Relaxed structures: CrGaB2O6

In CrGaB2O6, one O atom in 24 was replaced by H or N. All runs used one cell of 40 atoms, in which the atoms and the lattice relaxed.

CrGaB2O6 (R-3), spin-polarized, relaxed in r2SCAN (VASP):
{"group": "R-3", "cell": {"a": 4.584, "c": 14.246}, "sites": [["B", "6c", 0, 0, 0.2502], ["Cr", "3b", 0, 0, 0.5], ["Ga", "3a", 0, 0, 0], ["O", "18f", 0.0006, 0.3009, 0.7497]]}

H substituting for O in CrGaB2O6 (R-3), 1 in 24, spin-polarized, relaxed in r2SCAN (VASP):
40
Lattice="0.0035 5.3641 4.8325 -4.5909 -2.6167 4.756 4.5868 -2.6097 4.7562" pbc="T T T"
Cr -2.288 -1.305 2.374
O -0.683 -1.195 3.575
B 0.004 0.018 3.575
O 1.38 0.028 3.556
O -0.691 1.208 3.593
Ga 4.575 -2.603 4.754
Ga 2.3 1.348 4.798
Ga -2.294 1.361 4.792
Ga 0.066 -2.522 4.852
O -1.594 -2.461 5.935
O 3.031 -2.49 5.949
O -3.681 -1.281 5.949
B -2.304 -1.265 5.933
O 0.995 -1.291 5.868
B 2.343 -1.29 5.938
O -1.626 -0.078 5.918
O 0.723 1.537 5.929
O 3.012 -0.084 5.988
B 0.029 2.716 5.988
O 0.702 3.924 5.987
O -1.352 2.681 6.072
Cr -4.583 0.062 7.172
Cr -0.012 0.088 7.178
O -0.704 -3.784 8.327
O 1.362 -2.574 8.317
B -0.019 -2.577 8.353
O -0.714 -1.393 8.407
O -2.956 0.227 8.369
O 1.61 0.206 8.438
B -2.352 1.435 8.437
B 2.29 1.391 8.402
O 3.672 1.414 8.387
O -3.008 2.621 8.388
O 1.562 2.573 8.37
H -1.112 1.467 8.528
O -1.374 0.123 10.713
B 0.001 0.104 10.742
O 0.688 1.306 10.746
O 0.695 -1.084 10.757
Cr -2.296 1.437 11.95

H substituting for O in CrGaB2O6 (R-3), 1 in 24, spin-polarized, relaxed in PBEsol (VASP):
40
Lattice="0.0047 5.359 4.8018 -4.5864 -2.6168 4.7276 4.5808 -2.6077 4.7275" pbc="T T T"
Cr -2.285 -1.306 2.36
B 0.002 0.018 3.549
O 1.382 0.021 3.532
O -0.693 -1.193 3.55
O -0.687 1.217 3.57
Ga 4.571 -2.605 4.721
Ga 0.062 -2.521 4.828
Ga 2.297 1.348 4.769
Ga -2.294 1.363 4.761
O -1.599 -2.468 5.908
O 3.018 -2.495 5.915
O -3.683 -1.274 5.916
B -2.302 -1.266 5.905
O 0.979 -1.275 5.851
B 2.337 -1.287 5.907
O -1.613 -0.077 5.897
O 3.015 -0.082 5.949
O 0.712 1.522 5.91
O -1.36 2.686 6.034
B 0.024 2.712 5.96
O 0.708 3.918 5.957
Cr -4.577 0.059 7.129
Cr -0.019 0.086 7.131
O -0.71 -3.781 8.273
B -0.017 -2.576 8.296
O 1.367 -2.582 8.267
O -0.707 -1.381 8.34
O -2.962 0.221 8.326
B 2.283 1.392 8.342
O 3.669 1.402 8.331
O -2.987 2.618 8.33
O 1.567 2.584 8.319
O 1.588 0.207 8.368
B -2.334 1.423 8.38
H -1.071 1.436 8.448
O -1.378 0.13 10.648
O 0.688 -1.094 10.692
B 0.001 0.102 10.679
O 0.698 1.302 10.688
Cr -2.295 1.434 11.878

N substituting for O in CrGaB2O6 (R-3), 1 in 24, spin-polarized, relaxed in r2SCAN (VASP):
40
Lattice="0.0017 5.2875 4.7388 -4.5991 -2.6491 4.743 4.6005 -2.6479 4.7451" pbc="T T T"
Cr -2.295 -1.32 2.378
O -0.69 -1.197 3.563
B 0 -0.007 3.562
O 1.38 -0.003 3.558
O -0.693 1.187 3.566
Ga 4.593 -2.641 4.746
Ga -2.297 1.318 4.744
Ga 2.298 1.302 4.741
O -1.609 -2.51 5.936
O 2.994 -2.517 5.929
O -3.681 -1.327 5.917
B -2.299 -1.322 5.931
O 0.913 -1.331 5.917
B 2.286 -1.331 5.923
O -1.616 -0.124 5.934
O 2.982 -0.135 5.923
O 0.7 1.451 5.925
O -1.37 2.636 5.942
B 0.011 2.646 5.924
O 0.694 3.841 5.919
Cr -2.293 -3.966 7.109
Cr 4.589 -0.013 7.11
Cr -0.021 0.043 7.151
O -0.686 -3.838 8.304
B 0.005 -2.645 8.297
O 1.383 -2.644 8.307
O -0.694 -1.456 8.299
O -3.021 0.107 8.321
O 1.621 0.13 8.307
B -2.338 1.298 8.287
N -0.875 1.277 8.281
B 2.31 1.324 8.299
O 3.69 1.318 8.301
O -3.003 2.499 8.28
O 1.637 2.522 8.294
Ga 0.011 2.624 9.487
O -1.368 0.011 10.627
O 0.691 -1.206 10.663
B 0.015 -0.007 10.665
O 0.708 1.18 10.688

N substituting for O in CrGaB2O6 (R-3), 1 in 24, spin-polarized, relaxed in PBEsol (VASP):
40
Lattice="0.0021 5.2731 4.6997 -4.5942 -2.6522 4.7151 4.5965 -2.651 4.7179" pbc="T T T"
Cr -2.293 -1.325 2.363
O -0.701 -1.195 3.538
B 0 -0.008 3.536
O 1.384 -0.015 3.531
O -0.687 1.194 3.539
Ga 4.595 -2.647 4.718
Ga -2.295 1.31 4.712
Ga 2.294 1.297 4.711
O -1.612 -2.528 5.902
O 2.984 -2.529 5.899
O -3.678 -1.327 5.883
B -2.293 -1.331 5.9
O 0.898 -1.325 5.89
B 2.276 -1.336 5.891
O -1.6 -0.131 5.906
O 2.987 -0.143 5.885
O 0.685 1.425 5.899
O -1.379 2.64 5.886
B 0.004 2.632 5.889
O 0.704 3.821 5.881
Cr -2.288 -3.971 7.068
Cr 4.588 -0.023 7.063
Cr -0.04 0.058 7.138
O -0.69 -3.844 8.248
B 0.011 -2.654 8.235
O -0.684 -1.457 8.23
O 1.605 0.123 8.244
N -0.854 1.24 8.207
B -2.313 1.276 8.222
B 2.31 1.315 8.236
O 3.693 1.296 8.239
O -2.982 2.485 8.219
O 1.647 2.521 8.231
O 1.392 -2.66 8.253
O -3.025 0.091 8.261
Ga 0.005 2.598 9.402
O 0.683 -1.23 10.593
O -1.376 -0.003 10.574
B 0.012 -0.022 10.598
O 0.716 1.163 10.62
